Relaxed structures: KIrF6

The outermost plane of F on both faces of a (11-20) film of KIrF6 was replaced by Cl or Br. The film has 16 atoms in its cell. They relaxed, at the in-plane lattice that an earlier step gave it.

A (11-20) film of KIrF6, about 8 Å thick (on the ordered crystal's own axes), spin-polarized, relaxed in PBEsol:
16
Lattice="5.032 0.0007 0 -1.4056 6.4497 0 0 0 19.439" pbc="T T F"
F 3.659 0.736 6.419
F -0.032 5.714 6.419
Ir 2.516 0 7.709
F 1.565 1.647 7.718
F 2.061 4.804 7.718
K -0.703 3.225 8.059
F 3.661 0.711 9.051
F -0.034 5.74 9.051
F 0.668 2.515 10.388
F 2.958 3.936 10.388
K 0 0 11.38
F 2.764 1.579 11.721
Ir 1.813 3.225 11.73
F 0.863 4.871 11.721
F 0.671 2.489 13.02
F 2.956 3.961 13.02

A (11-20) film of KIrF6, about 8 Å thick (on the ordered crystal's own axes), with Cl for the outermost F, spin-polarized, relaxed in PBEsol:
16
Lattice="5.032 0.0007 0 -1.4056 6.4497 0 0 0 19.6005" pbc="T T F"
Cl 3.779 0.979 6.007
Cl -0.153 5.472 6.007
Ir 2.516 0 7.563
F 1.425 1.54 7.671
F 2.202 4.91 7.671
K -0.703 3.225 8.485
F 3.599 0.777 8.983
F 0.027 5.673 8.983
F 0.73 2.448 10.617
F 2.897 4.002 10.617
K 0 0 11.115
F 2.904 1.686 11.93
F 0.722 4.765 11.93
Ir 1.813 3.225 12.037
Cl 0.55 2.247 13.593
Cl 3.077 4.203 13.593

A (11-20) film of KIrF6, about 8 Å thick (on the ordered crystal's own axes), with Br for the outermost F, relaxed in PBEsol:
16
Lattice="5.032 0.0007 0 -1.4056 6.4497 0 0 0 19.6005" pbc="T T F"
Br 3.937 0.916 5.792
Br -0.31 5.534 5.792
Ir 2.516 0 7.435
F 1.449 1.584 7.573
F 2.177 4.866 7.573
K -0.703 3.225 8.624
F 3.649 0.72 8.856
F -0.023 5.731 8.856
F 0.68 2.506 10.744
F 2.946 3.945 10.744
K 0 0 10.977
F 2.88 1.641 12.028
F 0.746 4.809 12.028
Ir 1.813 3.225 12.166
Br 0.392 2.309 13.809
Br 3.234 4.141 13.809
